Relaxed structures: Pd2Sn

In Pd2Sn, one Sn atom in 8 was replaced by Mg, Ti or W. All runs used one cell of 24 atoms, in which the atoms and the lattice relaxed.

Mg substituting for Sn in Pd2Sn (Pnma), 1 in 8, relaxed in r2SCAN:
24
Lattice="-5.6852 -4.2751 -0.016 5.6852 -4.2751 0.016 0.0232 4.2751 8.1926" pbc="T T T"
Pd -1.826 -3.206 0.499
Pd 3.733 -3.206 0.552
Sn -4.45 -3.206 0.915
Sn 1.07 -3.206 0.941
Pd -0.322 -5.378 1.735
Pd -0.322 -1.035 1.735
Pd 2.537 -5.314 2.347
Pd 2.537 -1.098 2.347
Mg -1.76 -3.206 3.186
Sn 4.001 -3.206 3.219
Pd 0.882 -3.206 3.602
Pd 0.968 1.069 3.584
Pd -0.925 -5.331 4.601
Pd -0.925 -1.082 4.601
Sn -3.929 -1.08 4.951
Sn 1.756 -1.058 4.967
Pd -2.511 -3.206 5.841
Pd -2.513 1.069 5.813
Pd 0.347 -3.206 6.48
Pd 0.33 1.069 6.49
Sn -1.114 -1.097 7.281
Sn 4.571 -1.041 7.297
Pd -3.77 -1.078 7.656
Pd 1.915 -1.06 7.672

Mg substituting for Sn in Pd2Sn (Pnma), 1 in 8, relaxed in PBEsol:
24
Lattice="-5.6185 -4.2522 -0.0222 5.6185 -4.2522 0.0222 0.0319 4.2522 8.1576" pbc="T T T"
Pd -1.818 -3.189 0.505
Pd 3.71 -3.189 0.558
Sn -4.44 -3.189 0.892
Sn 1.053 -3.189 0.928
Pd -0.328 -5.338 1.756
Pd -0.328 -1.04 1.756
Pd 2.495 -5.294 2.311
Pd 2.495 -1.084 2.311
Mg -1.745 -3.189 3.182
Sn 3.92 -3.189 3.219
Pd 0.894 -3.189 3.583
Pd 0.947 1.063 3.561
Pd -0.908 -5.307 4.586
Pd -0.908 -1.072 4.586
Sn -3.855 -1.079 4.917
Sn 1.764 -1.047 4.939
Pd -2.459 -3.189 5.842
Pd -2.466 1.063 5.818
Pd 0.36 -3.189 6.423
Pd 0.348 1.063 6.434
Sn -1.072 -1.084 7.258
Sn 4.546 -1.042 7.28
Pd -3.721 -1.072 7.612
Pd 1.898 -1.054 7.635

Mg substituting for Sn in Pd2Sn (Pnma), 1 in 8, relaxed in HSE06:
24
Lattice="-5.714 -4.2525 -0.0098 5.714 -4.2525 0.0098 0.0144 4.2525 8.1779" pbc="T T T"
Pd -1.842 -3.189 0.5
Pd 3.749 -3.189 0.543
Sn -4.46 -3.189 0.923
Sn 1.092 -3.189 0.941
Pd -0.314 -5.354 1.708
Pd -0.314 -1.025 1.708
Pd 2.552 -5.286 2.363
Pd 2.552 -1.093 2.363
Mg -1.753 -3.189 3.181
Sn 4.033 -3.189 3.197
Pd 0.885 -3.189 3.59
Pd 0.962 1.063 3.576
Pd -0.934 -5.309 4.596
Pd -0.934 -1.07 4.596
Sn -3.979 -1.073 4.957
Sn 1.735 -1.053 4.967
Pd -2.541 -3.189 5.817
Pd -2.542 1.063 5.782
Pd 0.336 -3.189 6.488
Pd 0.32 1.063 6.501
Sn -1.143 -1.092 7.261
Sn 4.571 -1.035 7.27
Pd -3.788 -1.07 7.649
Pd 1.926 -1.056 7.659

Ti substituting for Sn in Pd2Sn (Pnma), 1 in 8, relaxed in r2SCAN:
24
Lattice="-5.6454 -4.3176 0.0055 5.6454 -4.3176 -0.0055 -0.0082 4.3176 8.1568" pbc="T T T"
Pd 3.816 -3.238 0.522
Pd -1.815 -3.238 0.55
Sn -4.467 -3.238 0.921
Sn 1.129 -3.238 0.903
Pd -0.304 -5.366 1.759
Pd -0.304 -1.11 1.759
Pd 2.563 -5.397 2.348
Pd 2.563 -1.079 2.348
Ti -1.82 -3.238 3.174
Sn 3.975 -3.238 3.191
Pd 0.746 -3.238 3.564
Pd 1.009 1.079 3.577
Pd -1.004 -5.341 4.537
Pd -1.004 -1.135 4.537
Sn -3.953 -1.062 4.959
Sn 1.693 -1.097 4.954
Pd -2.527 -3.238 5.788
Pd -2.519 1.079 5.803
Pd 0.297 -3.238 6.449
Pd 0.305 1.079 6.434
Sn -1.116 -1.083 7.246
Sn 4.53 -1.076 7.241
Pd -3.767 -1.081 7.661
Pd 1.878 -1.078 7.656

Ti substituting for Sn in Pd2Sn (Pnma), 1 in 8, relaxed in PBEsol:
24
Lattice="-5.5834 -4.2804 0.0007 5.5834 -4.2804 -0.0007 -0.0013 4.2804 8.1389" pbc="T T T"
Pd 3.788 -3.21 0.532
Pd -1.817 -3.21 0.551
Sn -4.462 -3.21 0.909
Sn 1.108 -3.21 0.891
Pd -0.325 -5.301 1.786
Pd -0.325 -1.119 1.786
Pd 2.51 -5.355 2.32
Pd 2.51 -1.065 2.32
Ti -1.798 -3.21 3.163
Sn 3.897 -3.21 3.197
Pd 0.769 -3.21 3.551
Pd 0.986 1.07 3.562
Pd -0.981 -5.295 4.531
Pd -0.981 -1.125 4.531
Sn -3.882 -1.058 4.942
Sn 1.701 -1.082 4.942
Pd -2.471 -3.21 5.796
Pd -2.466 1.07 5.818
Pd 0.321 -3.21 6.406
Pd 0.327 1.07 6.395
Sn -1.077 -1.07 7.234
Sn 4.506 -1.07 7.233
Pd -3.719 -1.07 7.636
Pd 1.865 -1.07 7.636

Ti substituting for Sn in Pd2Sn (Pnma), 1 in 8, relaxed in HSE06:
24
Lattice="-5.6615 -4.3001 0.0123 5.6615 -4.3001 -0.0123 -0.018 4.3001 8.1314" pbc="T T T"
Pd 3.822 -3.225 0.518
Pd -1.817 -3.225 0.564
Sn -4.471 -3.225 0.915
Sn 1.14 -3.225 0.896
Pd -0.29 -5.356 1.74
Pd -0.29 -1.094 1.74
Pd 2.579 -5.386 2.352
Pd 2.579 -1.064 2.352
Ti -1.818 -3.225 3.18
Sn 3.984 -3.225 3.173
Pd 0.751 -3.225 3.543
Pd 0.995 1.075 3.553
Pd -1.017 -5.319 4.527
Pd -1.017 -1.131 4.527
Sn 1.673 -1.09 4.939
Sn -3.989 -1.06 4.951
Pd -2.553 -3.225 5.768
Pd -2.544 1.075 5.775
Pd 0.281 -3.225 6.435
Pd 0.289 1.075 6.421
Sn -1.134 -1.078 7.226
Sn 4.527 -1.072 7.214
Pd -3.778 -1.077 7.64
Pd 1.884 -1.073 7.628

W substituting for Sn in Pd2Sn (Pnma), 1 in 8, relaxed in r2SCAN:
24
Lattice="-5.6181 -4.3346 0.0127 5.6181 -4.3346 -0.0127 -0.019 4.3346 8.2005" pbc="T T T"
Pd -1.847 -3.251 0.492
Pd 3.861 -3.251 0.497
Sn 1.168 -3.251 0.909
Sn -4.498 -3.251 0.974
Pd -0.367 -5.294 1.781
Pd -0.367 -1.208 1.781
Pd 2.503 -5.383 2.392
Pd 2.503 -1.118 2.392
W -1.823 -3.251 3.104
Sn 3.984 -3.251 3.181
Pd 0.715 -3.251 3.62
Pd 1.066 1.084 3.63
Pd -1.006 -5.355 4.533
Pd -1.006 -1.147 4.533
Sn -3.945 -1.06 5.04
Sn 1.673 -1.107 5.027
Pd -2.475 -3.251 5.767
Pd -2.494 1.084 5.802
Pd 0.314 -3.251 6.514
Pd 0.321 1.084 6.464
Sn 4.508 -1.086 7.243
Sn -1.11 -1.081 7.256
Pd -3.76 -1.074 7.743
Pd 1.858 -1.093 7.73

W substituting for Sn in Pd2Sn (Pnma), 1 in 8, relaxed in PBEsol:
24
Lattice="-5.5544 -4.2986 0.0065 5.5544 -4.2986 -0.0065 -0.0097 4.2986 8.1862" pbc="T T T"
Pd -1.84 -3.224 0.494
Pd 3.812 -3.224 0.499
Sn 1.133 -3.224 0.901
Sn -4.48 -3.224 0.964
Pd -0.385 -5.248 1.803
Pd -0.385 -1.2 1.803
Pd 2.448 -5.349 2.367
Pd 2.448 -1.099 2.367
W -1.799 -3.224 3.104
Sn 3.899 -3.224 3.184
Pd 0.74 -3.224 3.612
Pd 1.035 1.075 3.624
Pd -0.978 -5.316 4.528
Pd -0.978 -1.131 4.528
Sn -3.868 -1.054 5.025
Sn 1.686 -1.095 5.019
Pd -2.415 -3.224 5.765
Pd -2.435 1.075 5.821
Pd 0.349 1.075 6.428
Pd 0.341 -3.224 6.477
Sn -1.069 -1.07 7.245
Sn 4.486 -1.08 7.238
Pd -3.708 -1.064 7.723
Pd 1.847 -1.085 7.717

W substituting for Sn in Pd2Sn (Pnma), 1 in 8, relaxed in HSE06:
24
Lattice="-5.6307 -4.3178 0.0441 5.6307 -4.3178 -0.0441 -0.065 4.3178 8.1683" pbc="T T T"
Pd -1.832 -3.238 0.492
Pd 3.857 -3.238 0.473
Sn 1.164 -3.238 0.902
Sn -4.49 -3.238 0.982
Pd -0.363 -5.287 1.78
Pd -0.363 -1.19 1.78
Pd 2.505 -5.361 2.391
Pd 2.505 -1.116 2.391
W -1.832 -3.238 3.089
Sn 3.979 -3.238 3.15
Pd -4.589 -3.238 3.619
Pd 0.696 -3.238 3.602
Pd -1.047 -5.327 4.53
Pd -1.047 -1.15 4.53
Sn -4.006 -1.066 5.044
Sn 1.625 -1.093 5
Pd -2.529 -3.238 5.753
Pd -2.553 1.079 5.773
Pd 0.275 1.079 6.429
Pd 0.268 -3.238 6.494
Sn -1.152 -1.081 7.236
Sn 4.479 -1.078 7.192
Pd -3.796 -1.075 7.737
Pd 1.835 -1.084 7.693
